Computed properties of CaPdO3 (C2/m)

CaPdO3 was derived from BaPdO3 (C2/m) by replacing Ba by Ca.

Method
The geometry is from r2SCAN (our DFT code, 500 eV cutoff) under symmetry constraints. Single-point runs followed with the hybrid HSE06 (VASP). Values from PBEsol (our DFT code) and the machine-learned potential MACE-MPA-0 follow a separate relaxation.

Computing times, on virtual CPUs of a shared AMD EPYC server
Method | k-points | One run
r2SCAN (our DFT code) | 5×5×5 | 43 s on 1 CPU
PBEsol (our DFT code) | 5×5×5 | 25 s on 1 CPU
r2SCAN+D3(BJ)-ATM (our DFT code) | 5×5×5 | 26 s on 1 CPU
LMBJ (VASP) | 5×5×5 | not given
PBEsol0 (our DFT code) | 3×3×3 | 47 s on 1 CPU
HSE06 (VASP) | 3×3×3 | not given
MACE-MPA-0 | n/a | under 1 s on 1 CPU
One run is the wall time to compute the 10-atom cell from scratch, at fixed geometry with those k-points, plus any analysis of its bands, orbitals and charges, which differs between methods.

A machine-learned potential finds that this structure, once disturbed, distorts and gains at least 33 meV per atom.

Properties
Property | r2SCAN | HSE06 | PBEsol | MACE-MPA-0
Band gap (eV) | 1.65 | 3.03 | 1.30 | n/a
Formation energy (eV/atom) | −1.544 | n/a | −1.461 | −1.487
Volume per atom (Å³) | 12.62 | n/a | 12.43 | 13.18
Mean static permittivity | 20.5 | n/a | 22.8 | n/a
Harmonic-mean electron mass (m_e) | 2.305 | n/a | n/a | n/a
Mean electronic permittivity | 5.75 | n/a | 6.24 | n/a
Highest TO phonon at Γ (cm⁻¹) | 638 | n/a | 629 | 589

In r2SCAN the gap is indirect; the valence edge is mainly O p and Pd d; the conduction edge is mainly O p and Pd d.

Stability
At 0 K, r2SCAN finds it unstable, with imaginary vibration at the zone centre (down to 97i cm⁻¹).

Structure
The crystal is monoclinic (C2/m). Its primitive cell in POSCAR format:
CaPdO3
1.0
4.7366 -2.6243 -0.4186
4.7366 2.6243 -0.4186
-1.2027 0 5.1832
O Pd Ca
6 2 2
Direct
0.1666 0.1666 0.844
0.8334 0.8334 0.156
0.8444 0.3297 0.3033
0.1556 0.6703 0.6967
0.6703 0.1556 0.6967
0.3297 0.8444 0.3033
0 0 0
0 0 0.5
0.3171 0.3171 0.2961
0.6829 0.6829 0.7039